TiVFeCo (F-43m)

The starting structure is a calculated one from the Alexandria database (agm001295041).

We optimised the atoms and lattice with plane-wave r2SCAN in our DFT code, keeping the symmetry. We then ran PBEsol+SOC (VASP) on the result. For comparison we relaxed it with PBEsol (our DFT code).

Computing times, on virtual CPUs of a shared AMD EPYC server
Method | k-points | One run
r2SCAN (our DFT code) | 11×11×11 | 47 s on 1 CPU
r2SCAN (VASP) | 11×11×11 | not given
PBEsol (our DFT code) | 11×11×11 | 32 s on 1 CPU
PBEsol+SOC (VASP) | 11×11×11 | not given
r2SCAN (our DFT code, second run) | 11×11×11 | 39 s on 1 CPU
PBEsol+DMFT (w2dynamics) | 10×10×10 | not given
One run is the wall time to compute the 4-atom cell from scratch, at fixed geometry with those k-points, plus any analysis of its bands, orbitals and charges, which differs between methods. DMFT's k-points and times are for primitive cells, which can have fewer atoms, and one run covers its bands and all the iterations of its loop.

r2SCAN tends to overstate a metal's moments. Bulk TiVFeCo was computed with parallel spins. At its relaxed geometry under PBEsol, one antiparallel start ends about 35 meV per magnetic atom higher, and no other order was tried. That test may not hold for r2SCAN, which finds much larger moments.

Property | r2SCAN | PBEsol | PBEsol+SOC
Formation energy (eV/atom) | −0.181 | −0.265 | n/a
Spin moment per atom (μB) | 0.44 | 0.42 | 0.43
Volume per atom (Å³) | 12.61 | 12.03 | n/a
Bulk modulus (GPa) | n/a | 216 | n/a

It has no band gap in r2SCAN. The hybrid HSE06 in our DFT code has no result, as its electronic state failed the program's own checks. The hybrid HISS in our DFT code has no result, as its electronic state failed the program's own checks. Dynamical mean-field theory (PBEsol+DMFT in w2dynamics; U = 7.3 eV and J = 0.88 eV on Co d; U = 6.6 eV and J = 0.82 eV on Fe d; U = 3.7 eV and J = 0.57 eV on Ti d; U = 4.9 eV and J = 0.64 eV on V d) describes the paramagnet at 600 K. Such results depend on U and J. The paramagnet is a metal whose quasiparticles are damped, so its mass enhancement is rough. It has a mass enhancement of 2.0 and unscreened d moments of up to 0.7 μB.

At 0 K, PBEsol finds no imaginary vibration at the zone centre, though the machine-learned potential SevenNet-0 finds it unstable, with imaginary vibration in a supercell of 32 atoms (down to 25i cm⁻¹).

data_TiVFeCo
_symmetry_space_group_name_H-M 'F-43m'
_symmetry_Int_Tables_number 216
_cell_length_a 5.866
_cell_length_b 5.866
_cell_length_c 5.866
_cell_angle_alpha 90
_cell_angle_beta 90
_cell_angle_gamma 90
loop_
_atom_site_label
_atom_site_fract_x
_atom_site_fract_y
_atom_site_fract_z
Ti1 0 0 0
V1 0 0 0.5
Fe1 0.25 0.25 0.25
Co1 0.25 0.25 0.75